Relaxed structures: HfSi

Biaxial strain was applied to HfSi in the (100) plane. Positive strain is tensile. The atoms and the rest of the lattice relaxed, so that the only stress is the imposed one.

HfSi (Pnma), relaxed in HSE12s:
{"group": "Pnma", "cell": {"a": 6.88, "b": 3.776, "c": 5.233}, "sites": [["Hf", "4c", 0.1754, 0.25, 0.1258], ["Si", "4c", 0.0431, 0.25, 0.6394]]}

HfSi (Pnma), +0.5% biaxial strain in the (100) plane, relaxed in r2SCAN:
{"group": "Pnma", "cell": {"a": 6.837, "b": 3.793, "c": 5.252}, "sites": [["Hf", "4c", 0.175, 0.25, 0.1262], ["Si", "4c", 0.0431, 0.25, 0.6389]]}

HfSi (Pnma), +0.5% biaxial strain in the (100) plane, relaxed in PBEsol:
{"group": "Pnma", "cell": {"a": 6.795, "b": 3.777, "c": 5.228}, "sites": [["Hf", "4c", 0.1749, 0.25, 0.1265], ["Si", "4c", 0.0433, 0.25, 0.64]]}

HfSi (Pnma), +0.5% biaxial strain in the (100) plane, relaxed in HSE12s:
{"group": "Pnma", "cell": {"a": 6.853, "b": 3.795, "c": 5.259}, "sites": [["Hf", "4c", 0.175, 0.25, 0.126], ["Si", "4c", 0.0432, 0.25, 0.6392]]}

HfSi (Pnma), +1% biaxial strain in the (100) plane, relaxed in r2SCAN:
{"group": "Pnma", "cell": {"a": 6.811, "b": 3.811, "c": 5.278}, "sites": [["Hf", "4c", 0.1745, 0.25, 0.1263], ["Si", "4c", 0.0432, 0.25, 0.6386]]}

HfSi (Pnma), +1% biaxial strain in the (100) plane, relaxed in PBEsol:
{"group": "Pnma", "cell": {"a": 6.767, "b": 3.796, "c": 5.254}, "sites": [["Hf", "4c", 0.1744, 0.25, 0.1267], ["Si", "4c", 0.0434, 0.25, 0.6397]]}

HfSi (Pnma), +1% biaxial strain in the (100) plane, relaxed in HSE12s:
{"group": "Pnma", "cell": {"a": 6.827, "b": 3.814, "c": 5.285}, "sites": [["Hf", "4c", 0.1745, 0.25, 0.1263], ["Si", "4c", 0.0432, 0.25, 0.6391]]}

HfSi (Pnma), +1.5% biaxial strain in the (100) plane, relaxed in r2SCAN:
{"group": "Pnma", "cell": {"a": 6.785, "b": 3.83, "c": 5.304}, "sites": [["Hf", "4c", 0.174, 0.25, 0.1265], ["Si", "4c", 0.0433, 0.25, 0.6384]]}

HfSi (Pnma), +1.5% biaxial strain in the (100) plane, relaxed in PBEsol:
{"group": "Pnma", "cell": {"a": 6.741, "b": 3.815, "c": 5.28}, "sites": [["Hf", "4c", 0.1738, 0.25, 0.1268], ["Si", "4c", 0.0435, 0.25, 0.6395]]}

HfSi (Pnma), +1.5% biaxial strain in the (100) plane, relaxed in HSE12s:
{"group": "Pnma", "cell": {"a": 6.801, "b": 3.833, "c": 5.311}, "sites": [["Hf", "4c", 0.1741, 0.25, 0.1265], ["Si", "4c", 0.0433, 0.25, 0.639]]}

HfSi (Pnma), +1.5% biaxial strain in the (100) plane, relaxed in HSE06:
{"group": "Pnma", "cell": {"a": 6.794, "b": 3.835, "c": 5.311}, "sites": [["Hf", "4c", 0.1741, 0.25, 0.1268], ["Si", "4c", 0.0434, 0.25, 0.6394]]}

HfSi (Pnma), +1.5% biaxial strain in the (100) plane, other dimensions held, relaxed in r2SCAN:
{"group": "Pnma", "cell": {"a": 6.865, "b": 3.83, "c": 5.304}, "sites": [["Hf", "4c", 0.1748, 0.25, 0.1265], ["Si", "4c", 0.0432, 0.25, 0.639]]}

HfSi (Pnma), +1.5% biaxial strain in the (100) plane, other dimensions held, relaxed in PBEsol:
{"group": "Pnma", "cell": {"a": 6.823, "b": 3.815, "c": 5.28}, "sites": [["Hf", "4c", 0.1747, 0.25, 0.1268], ["Si", "4c", 0.0434, 0.25, 0.6401]]}

HfSi (Pnma), +1.5% biaxial strain in the (100) plane, other dimensions held, relaxed in HSE12s:
{"group": "Pnma", "cell": {"a": 6.88, "b": 3.833, "c": 5.311}, "sites": [["Hf", "4c", 0.1748, 0.25, 0.1264], ["Si", "4c", 0.0433, 0.25, 0.6394]]}
